Crystal record: K2PdPt2Te4 (Fmmm)

This crystal was derived from Cs2Pt3Te4 (Fmmm) by replacing Cs by K, then replacing 33.3% of the Pt by Pd in an ordered pattern.

Method
Our DFT code relaxed the cell in HSE06, with our DFT code's soft PAW datasets, plane waves to 420 eV, Gaussian smearing of 0.02 eV. A copy was also relaxed with r2SCAN (our DFT code), r2SCAN+rVV10+SOC (our DFT code) and the machine-learned potential PET-OMAD-S.

Computing times, on virtual CPUs of a shared AMD EPYC server
Method | k-points | One run
HSE06 (our DFT code) | 5×5×5 | 58 s on 6 CPUs
HSE06 (VASP) | 3×3×3 | not given
r2SCAN (our DFT code) | 5×5×5 | 88 s on 1 CPU
r2SCAN+rVV10+SOC (our DFT code) | 5×5×5 | 82 s on 2 CPUs
HLE17 (VASP) | 5×5×5 | not given
sX-LDA (VASP) | 3×3×3 | not given
PET-OMAD-S | n/a | under 1 s on 1 CPU
One run is the wall time to compute the 9-atom cell from scratch, at fixed geometry with those k-points, plus any analysis of its bands, orbitals and charges, which differs between methods. Semilocal runs correct the energies, forces and stresses of HSE06 (VASP) for a coarse k-mesh, and a single run's time leaves them out.

Structure
Orthorhombic, Fmmm (No. 69), with a = 7.069 Å, b = 11.554 Å, c = 14.110 Å
Te 16m (0, 0.1714, 0.1213)
K 8i (0, 0, 0.3639)
Pd 4a (0, 0, 0)
Pt 8e (1/4, 1/4, 0)

Stability
At 0 K, PBEsol in our DFT code finds almost no stiffness against one strain.

Properties
Band gap (eV): HSE06 gives 1.08, r2SCAN gives 0.55, r2SCAN+rVV10+SOC gives 0.34
Formation energy (eV/atom): HSE06 gives −0.780, r2SCAN gives −0.686, r2SCAN+rVV10+SOC gives −0.610, PET-OMAD-S gives −0.505
Volume per atom (Å³): HSE06 gives 32.01, r2SCAN gives 31.62, r2SCAN+rVV10+SOC gives 29.97, PET-OMAD-S gives 29.95
Harmonic-mean electron mass (m_e): r2SCAN gives 0.501, r2SCAN+rVV10+SOC gives 0.255
Harmonic-mean hole mass (m_e): r2SCAN gives 0.53, r2SCAN+rVV10+SOC gives 0.26

In HSE06 the gap is indirect. HLE17 in the program VASP disagrees on the harmonic-mean hole mass, giving 0.88 m_e. LDA in the program GPAW disagrees on the band gap, giving 0.00 eV.